Monoclinic BaCa4TeSe4 from first principles

BaCa4TeSe4 was built from BaCa4Te5 (C2/m) by replacing 80% of the Te by Se in an ordered pattern.

How was it computed?
We optimised the atoms and lattice with plane-wave HSE06 in our DFT code, keeping the symmetry. We then ran r2SCAN+SOC (our DFT code) on the result. For comparison we relaxed it with r2SCAN (our DFT code).

Computing times, on virtual CPUs of a shared AMD EPYC server
Method | k-points | One run
HSE06 (our DFT code) | 6×6×6 | 63 s on 12 CPUs
r2SCAN (our DFT code) | 6×6×6 | 4.1 min on 1 CPU
r2SCAN+SOC (our DFT code) | 6×6×6 | 1.9 min on 6 CPUs
M08-SO (VASP) | 3×3×3 | not given
One run is the wall time to compute the 10-atom cell from scratch, at fixed geometry with those k-points, plus any analysis of its bands, orbitals and charges, which differs between methods.

Where are the atoms?
The crystal is monoclinic (C2/m). Its primitive cell in POSCAR format:
BaCa4TeSe4
1.0
0 -4.3567 0
-7.2531 2.1783 -0.009
-1.9793 2.1783 -9.3222
Ca Te Se Ba
4 1 4 1
Direct
0.7956 0.3949 0.1964
0.2044 0.6051 0.8036
0.6051 0.8128 0.3974
0.3949 0.1872 0.6026
0 0.5 0.5
0.7936 0.8973 0.6899
0.2064 0.1027 0.3101
0.6086 0.3246 0.8926
0.3914 0.6754 0.1074
0 0 0

What is known of its stability?
At 0 K, PBEsol in our DFT code finds no imaginary vibration at the zone centre. Its HSE06 energy of mixing from BaCa4Te5 and BaCa4Se5 in the C2/m structure is +9 meV/atom.

What does the calculation predict?
Band gap (eV): HSE06 gives 2.53, r2SCAN gives 2.11, r2SCAN+SOC gives 1.97
Formation energy (eV/atom): HSE06 gives −2.119, r2SCAN gives −2.219
Volume per atom (Å³): HSE06 gives 29.45, r2SCAN gives 29.44
Harmonic-mean hole mass (m_e): r2SCAN gives 0.48

In HSE06 the gap is indirect. M08-SO typically makes a semiconductor's gap 1.7 eV too wide. The hybrid M08-SO in the program VASP disagrees on the band gap, giving 4.39 eV. AK13 in the program VASP disagrees on the harmonic-mean hole mass, giving 0.68 m_e.